Relaxed structures: HgZn5Te6

One point defect at a time was put into HgZn5Te6: Zn-on-Te antisite (site 3 of 6); Te vacancy (site 4 of 6); Zn interstitial. The perfect cell has 36 atoms. Its lattice was held, and the atoms relaxed.

A neutral Zn-on-Te antisite (site 3 of 6) in HgZn5Te6 (P3m1), 36-atom cell, relaxed in r2SCAN (VASP):
{"group": "P31m", "cell": {"a": 7.573, "c": 21.492}, "sites": [["Hg", "3c", 0, 0.6712, 0.3307], ["Te", "1a", 0, 0, 0.036], ["Te", "2b", "1/3", "2/3", 0.0364], ["Te", "2b", "1/3", "2/3", 0.5468], ["Te", "3c", 0, 0.3333, 0.8725], ["Te", "3c", 0, 0.3338, 0.3876], ["Te", "3c", 0, 0.6667, 0.1998], ["Te", "3c", 0, 0.6671, 0.7087], ["Zn", "1a", 0, 0, 0.1596], ["Zn", "1a", 0, 0, 0.5479], ["Zn", "1a", 0, 0, 0.6666], ["Zn", "2b", "1/3", "2/3", 0.16], ["Zn", "2b", "1/3", "2/3", 0.6696], ["Zn", "3c", 0, 0.3232, 0.5103], ["Zn", "3c", 0, 0.3335, 0.996], ["Zn", "3c", 0, 0.6673, 0.8324]]}

A neutral Zn-on-Te antisite (site 3 of 6) in HgZn5Te6 (P3m1), 36-atom cell, relaxed in PBEsol (VASP):
{"group": "P31m", "cell": {"a": 7.518, "c": 21.32}, "sites": [["Hg", "3c", 0, 0.3274, 0.3309], ["Te", "1a", 0, 0, 0.036], ["Te", "2b", "1/3", "2/3", 0.0363], ["Te", "2b", "1/3", "2/3", 0.5466], ["Te", "3c", 0, 0.3329, 0.7085], ["Te", "3c", 0, 0.3333, 0.2], ["Te", "3c", 0, 0.665, 0.3876], ["Te", "3c", 0, 0.6669, 0.8723], ["Zn", "1a", 0, 0, 0.1597], ["Zn", "1a", 0, 0, 0.5481], ["Zn", "1a", 0, 0, 0.6669], ["Zn", "2b", "1/3", "2/3", 0.1602], ["Zn", "2b", "1/3", "2/3", 0.6697], ["Zn", "3c", 0, 0.3329, 0.8322], ["Zn", "3c", 0, 0.6665, 0.9959], ["Zn", "3c", 0, 0.6777, 0.5105]]}

A neutral Te vacancy (site 4 of 6) in HgZn5Te6 (P3m1), 36-atom cell, relaxed in r2SCAN (VASP):
{"group": "P31m", "cell": {"a": 7.573, "c": 21.492}, "sites": [["Hg", "3c", 0, 0.234, 0.3388], ["Te", "1a", 0, 0, 0.874], ["Te", "2b", "1/3", "2/3", 0.374], ["Te", "2b", "1/3", "2/3", 0.8729], ["Te", "3c", 0, 0.3309, 0.2042], ["Te", "3c", 0, 0.332, 0.708], ["Te", "3c", 0, 0.6605, 0.5423], ["Te", "3c", 0, 0.6651, 0.0385], ["Zn", "1a", 0, 0, 0.5266], ["Zn", "1a", 0, 0, 0.9993], ["Zn", "2b", "1/3", "2/3", 0.4945], ["Zn", "2b", "1/3", "2/3", 0.9978], ["Zn", "3c", 0, 0.3326, 0.8329], ["Zn", "3c", 0, 0.6641, 0.6674], ["Zn", "3c", 0, 0.6692, 0.1635]]}

A neutral Te vacancy (site 4 of 6) in HgZn5Te6 (P3m1), 36-atom cell, relaxed in PBEsol (VASP):
{"group": "P31m", "cell": {"a": 7.518, "c": 21.32}, "sites": [["Hg", "3c", 0, 0.7656, 0.3391], ["Te", "1a", 0, 0, 0.8744], ["Te", "2b", "1/3", "2/3", 0.3729], ["Te", "2b", "1/3", "2/3", 0.8731], ["Te", "3c", 0, 0.3352, 0.0391], ["Te", "3c", 0, 0.3403, 0.5418], ["Te", "3c", 0, 0.6676, 0.7079], ["Te", "3c", 0, 0.6696, 0.2049], ["Zn", "1a", 0, 0, 0.5247], ["Zn", "1a", 0, 0, 0.9998], ["Zn", "2b", "1/3", "2/3", 0.4941], ["Zn", "2b", "1/3", "2/3", 0.9979], ["Zn", "3c", 0, 0.3319, 0.1642], ["Zn", "3c", 0, 0.3348, 0.667], ["Zn", "3c", 0, 0.6676, 0.8329]]}
